CaNiC2O6 (R-3)

The starting structure is that of CaMgC2O6 (R-3), with Mg replaced by Ni.

Method
VASP relaxed the atoms and the lattice in PBE+U, with PBE PAW potentials (C, O, Ca_pv, Ni_pv), a 520 eV cutoff, Gaussian smearing of 0.05 eV, U = 6.2 eV on Ni d and 6×6×6 k-points along the computed cell's own vectors. r2SCAN was run once at that geometry, with no U, from the same starting spins. The spins are collinear and spin–orbit coupling is left out, so no moment has an orbital part. An atom's moment is the part within a sphere round it, so the atoms' moments needn't add up to the cell's. In a test, such moments on V to Ni lay typically 0.2 to 0.4 μB from measured ordered moments. In a test, a search of spin orders like the one below ended with antiparallel spins for three in four known antiferromagnets, and with parallel ones for seven in eight ferromagnets.

Computing times, on virtual CPUs of a shared Intel Xeon server
Method | k-points | Work | Runs | Total CPU time
PBE+U (VASP) | 6×6×6 | 1 cell of 10 atoms, relaxed | 6 | 97 min
r2SCAN (VASP) | 6×6×6 | 1 cell of 10 atoms, fixed geometry | 1 | 11 min
A total includes any relaxation, mostly from another method's geometry, and further runs for band edges, spin states, other properties or references, whose cells and meshes can differ.

The PBE+U formation energy is against the pure elements, each relaxed by the same method but with no U on Ni. It includes the fitted corrections of Wang et al. (2021) that the Materials Project uses: −0.687 eV for each O and −2.541 eV for each Ni. In a test on known compounds, such values lay typically 0.05 eV per atom from measured enthalpies, and over 0.18 in one case of ten. It doesn't show whether the crystal is stable against other compounds.

Structure
The crystal is trigonal, R-3 (No. 148, hexagonal axes), with a = 4.835 Å, c = 16.097 Å. These and the sites are of the conventional cell, and the computed one has 10 atoms.

Element | Site | Position | Spin moment in PBE+U (μB) | Spin moment in r2SCAN (μB)
C | 6c | 0, 0, 0.2415 | 0.00 | 0.00
O | 18f | 0.4138, 0.0517, 0.0903 | 0.03 | 0.04
Ca | 3a | 0, 0, 0 | 0.00 | 0.00
Ni | 3b | 0, 0, 1/2 | 1.81 | 1.72

Results
Net spin moment of the 10-atom cell: PBE+U gives 2.00 μB, r2SCAN gives 2.00 μB
Formation energy: PBE+U gives −2.182 eV/atom
Volume: PBE+U gives 10.86 Å³ per atom

In PBE+U the state given has parallel spins, and a gap at the computed k-points. Its spins started with sizes of 3 μB on Ni. The crystal was first relaxed from a start with parallel spins, and two other patterns of signs were then tried at that geometry. The first state is the one given. The nearest other had antiparallel spins that cancel, and lay within 1 meV per atom of Ni of it, above or below. So small a difference leaves the true order open. The relaxation kept the symmetry of the atoms and their starting spins. Any distortions of under 0.02 Å were then averaged out.